Relaxed structures from a DFT study of Sb on Ti's site in PbTiO3 (P4mm)

They can include metastable forms and reference structures, such as a clean host or a free molecule. Learned potentials proposed many of the starting structures, and made any amorphous part.

A periodic cell (O36Pb12SbTi11, charge +1), relaxed in DD-RSH-CAM:
60
Lattice="7.6846 -3.8423 4.4826 3.8423 7.6846 -4.4826 -3.8423 7.6846 4.4826" pbc="T T T"
O 3.833 5.756 -2.806
Ti 5.781 5.734 -2.402
O 5.777 5.768 -0.678
O 1.932 5.816 -0.592
O 1.908 9.587 -0.636
O 1.924 1.913 -0.425
Pb 3.92 3.938 0.042
Pb 7.689 3.847 0.129
Pb 11.444 3.766 0.079
Pb 3.861 7.732 0.107
Pb 7.644 7.728 0.12
Pb 3.886 11.474 0.115
Pb -0.028 7.723 0.188
Pb -0.022 11.485 0.191
O 1.922 0.002 1.573
O 0.001 1.934 1.608
O 3.837 1.913 1.584
O 1.916 3.843 1.591
O 5.76 3.85 1.642
O 3.852 5.761 1.634
O 5.755 -0.009 1.665
O 7.684 1.912 1.73
O 9.607 3.845 1.682
O -0.011 5.771 1.688
O 7.681 5.762 1.68
O 1.925 7.69 1.72
O 5.753 7.693 1.673
O 3.849 9.602 1.692
O 1.928 11.51 1.698
O -0.02 9.595 1.792
Sb 1.921 1.923 1.917
Ti 5.778 1.93 2.105
Ti 1.937 5.786 2.103
Ti 5.763 5.772 2.129
Ti 9.564 5.772 2.126
Ti 9.605 1.934 2.175
Ti 1.942 9.601 2.182
Ti 5.761 9.593 2.173
Ti -1.929 9.597 2.294
O 1.932 1.927 3.805
O 5.718 1.925 3.829
O 1.946 5.722 3.827
O 5.769 5.774 3.844
O 5.734 -1.907 3.878
O -1.935 5.731 3.909
O 1.983 9.606 3.898
O 5.753 9.579 3.898
Pb 0.102 7.591 4.53
Pb 7.581 0.098 4.558
Pb 3.84 3.835 4.654
Pb 3.892 7.656 4.667
O 0.015 5.764 6.12
O 5.773 0.013 6.155
O 3.837 1.92 6.205
O 1.917 3.831 6.185
O 5.757 3.862 6.248
O 3.863 5.762 6.254
O 5.752 7.657 6.272
Ti 1.922 5.761 6.643
Ti 5.753 1.915 6.672

A periodic cell (O36Pb12SbTi11, atomic moments summing to 1 μB), relaxed in DD-RSH-CAM:
60
Lattice="7.6846 -3.8423 4.4826 3.8423 7.6846 -4.4826 -3.8423 7.6846 4.4826" pbc="T T T"
Pb 3.812 7.644 -4.37
O 3.837 5.734 -2.815
Ti 5.762 5.711 -2.319
O 1.906 1.887 -0.66
O 5.751 5.718 -0.588
O 1.942 5.776 -0.621
O 1.891 9.585 -0.598
Pb 7.685 3.837 0.123
Pb -0.041 3.88 0.139
Pb 3.869 3.885 0.144
Pb 0.002 7.701 0.138
Pb 3.849 7.7 0.142
Pb 7.684 7.702 0.15
Pb -0.014 11.522 0.122
Pb 3.856 11.517 0.145
O 1.909 -0.096 1.708
O 5.772 -0.001 1.674
O -0.09 1.899 1.699
O 3.916 1.916 1.715
O 7.701 1.917 1.69
O 5.778 3.844 1.677
O 9.59 3.834 1.678
O 1.908 3.932 1.732
O 0 5.793 1.7
O 3.844 5.777 1.697
O 7.671 5.762 1.661
O 1.929 7.704 1.697
O 5.762 7.684 1.686
O -0.002 9.606 1.663
O 3.832 9.609 1.691
O 1.91 11.514 1.666
Sb 1.91 1.915 2.121
Ti 9.616 1.923 2.141
Ti 5.759 5.764 2.138
Ti 1.917 9.613 2.14
Ti 5.757 9.606 2.122
Ti 5.81 1.918 2.162
Ti 1.92 5.818 2.183
Ti 9.555 5.758 2.162
O 5.792 -1.907 3.845
O 5.744 9.606 3.85
O 5.788 1.894 3.89
O -1.91 5.804 3.867
O 1.906 5.793 3.913
O 5.789 5.772 3.859
O 1.941 9.628 3.862
O 1.888 1.902 4.001
Pb 3.843 3.836 4.63
Pb 0.027 7.647 4.611
Pb 3.862 7.69 4.611
O 5.755 3.841 6.148
O 3.838 5.752 6.131
O 5.764 7.686 6.14
O 5.758 0.009 6.182
O 3.846 1.927 6.181
O 1.925 3.843 6.154
O 0.001 5.739 6.169
Ti 5.768 1.933 6.63
Ti 1.927 5.77 6.607
Ti 5.758 5.762 6.594

A periodic cell (O36Pb12SbTi11, charge -1), relaxed in DD-RSH-CAM:
60
Lattice="7.6846 -3.8423 4.4826 3.8423 7.6846 -4.4826 -3.8423 7.6846 4.4826" pbc="T T T"
Pb 3.827 7.68 -4.349
O 3.823 5.719 -2.828
Ti 5.753 5.679 -2.33
O 1.914 1.92 -0.703
O 1.93 5.775 -0.652
O 5.748 5.694 -0.584
O 1.88 9.579 -0.584
Pb 7.69 3.826 0.084
Pb -0.003 7.693 0.116
Pb 3.857 7.69 0.128
Pb 7.703 7.693 0.135
Pb -0.025 11.528 0.078
Pb 3.851 11.519 0.122
Pb -0.029 3.839 0.18
Pb 3.869 3.876 0.158
O -0.249 1.916 1.616
O 7.713 1.891 1.603
O 7.647 5.765 1.615
O 1.921 7.719 1.626
O -0.007 9.604 1.634
O 1.894 11.493 1.61
O 1.934 -0.21 1.664
O 5.776 -0.011 1.658
O 4.032 1.942 1.705
O 5.811 3.847 1.677
O 9.552 3.813 1.667
O 1.959 4.061 1.712
O -0.012 5.803 1.713
O 3.858 5.831 1.685
O 5.776 7.679 1.664
O 3.833 9.612 1.678
Ti 9.62 1.916 2.114
Ti 5.758 5.759 2.107
Ti 1.909 9.614 2.093
Ti 5.768 9.605 2.055
Sb 1.955 1.926 2.172
Ti 5.85 1.909 2.167
Ti 9.512 5.745 2.162
Ti 1.907 5.849 2.187
O 5.76 -1.924 3.79
O 5.794 5.766 3.831
O 1.928 9.625 3.817
O 5.771 9.604 3.787
O 5.855 1.868 3.906
O -1.917 5.795 3.852
O 1.887 5.83 3.93
O 1.968 1.894 4.1
Pb 3.844 3.828 4.619
Pb 0.003 7.658 4.633
Pb 3.856 7.69 4.568
O 1.934 3.849 6.11
O 5.754 3.847 6.136
O 3.838 5.75 6.103
O 5.765 7.683 6.096
O 5.696 0.017 6.197
O 3.862 1.956 6.159
O -0.005 5.677 6.155
Ti 5.763 1.933 6.616
Ti 1.921 5.765 6.557
Ti 5.757 5.766 6.556

A periodic cell (O36Pb12SbTi11, atomic moments summing to 0.9 μB), relaxed in DD-RSH-CAM:
60
Lattice="7.6846 -3.8423 4.4826 3.8423 7.6846 -4.4826 -3.8423 7.6846 4.4826" pbc="T T T"
Pb 3.812 7.654 -4.373
O 3.838 5.736 -2.822
Ti 5.763 5.711 -2.338
O 1.909 1.889 -0.659
O 5.753 5.726 -0.607
O 1.941 5.782 -0.624
O 1.894 9.58 -0.607
Pb 7.691 3.839 0.118
Pb -0.043 3.875 0.133
Pb 3.873 3.886 0.119
Pb 0.001 7.693 0.135
Pb 3.848 7.699 0.133
Pb 7.681 7.706 0.142
Pb -0.012 11.522 0.124
Pb 3.857 11.517 0.131
O 1.911 -0.095 1.683
O 5.77 -0.005 1.667
O -0.09 1.907 1.69
O 3.916 1.921 1.683
O 7.704 1.918 1.683
O 5.78 3.847 1.665
O 9.593 3.837 1.677
O 1.919 3.927 1.687
O -0.004 5.785 1.693
O 3.847 5.781 1.681
O 7.671 5.764 1.655
O 1.932 7.701 1.691
O 5.762 7.687 1.68
O 0.002 9.602 1.665
O 3.838 9.61 1.684
O 1.916 11.509 1.66
Sb 1.912 1.915 2.106
Ti 5.81 1.921 2.144
Ti 9.62 1.926 2.138
Ti 5.761 5.765 2.124
Ti 1.924 9.61 2.138
Ti 5.76 9.607 2.121
Ti 1.921 5.81 2.164
Ti 9.553 5.761 2.153
O 5.782 -1.908 3.841
O 5.791 5.771 3.846
O 5.745 9.606 3.85
O 5.772 1.898 3.872
O -1.908 5.791 3.865
O 1.911 5.779 3.894
O 1.948 9.623 3.86
O 1.898 1.91 3.985
Pb 3.841 3.834 4.627
Pb 0.03 7.646 4.6
Pb 3.864 7.689 4.613
O 5.761 3.84 6.15
O 3.843 5.753 6.139
O 5.767 7.684 6.145
O 5.755 0.01 6.17
O 3.847 1.93 6.181
O 1.923 3.843 6.153
O 0.003 5.736 6.157
Ti 5.766 1.929 6.627
Ti 1.926 5.768 6.601
Ti 5.762 5.759 6.594
